Relaxed structures: LaCoBC

Films of LaCoBC were cut with (001) or (100) faces. Each has the bulk's composition, and bare surfaces. Indices refer to the conventional cell of the ordered crystal (P4/nmm). The in-plane lattice was held at the bulk's, and all atoms relaxed.

The (001) surface of LaCoBC (P4/nmm), 7.7 Å film, spin-polarized, relaxed in PBEsol:
8
Lattice="3.7159 0 0 0 3.7159 0 0 0 18.0909" pbc="T T F"
C 1.858 0 6.563
La 0 1.858 6.57
B 1.858 0 8.078
Co 0 0 9.045
Co 1.858 1.858 9.045
B 0 1.858 10.013
La 1.858 0 11.521
C 0 1.858 11.528

The (100) surface of LaCoBC (P4/nmm), 9.3 Å film, spin-polarized, relaxed in PBEsol:
20
Lattice="3.7159 0 0 0 7.6636 0 0 0 20.432" pbc="T T F"
C 0 2.493 6.494
La 0 5.257 6.538
B 0 1.073 6.797
Co 1.858 0.19 6.869
C 1.858 5.024 8.18
La 1.858 2.531 8.347
B 1.858 6.563 8.379
Co 0 7.609 8.441
B 0 0.98 10.216
C 0 2.501 10.216
La 0 5.209 10.216
Co 1.858 7.581 10.216
Co 0 7.609 11.991
La 1.858 2.531 12.085
B 1.858 6.563 12.053
C 1.858 5.024 12.252
Co 1.858 0.19 13.563
B 0 1.073 13.635
C 0 2.493 13.938
La 0 5.257 13.894
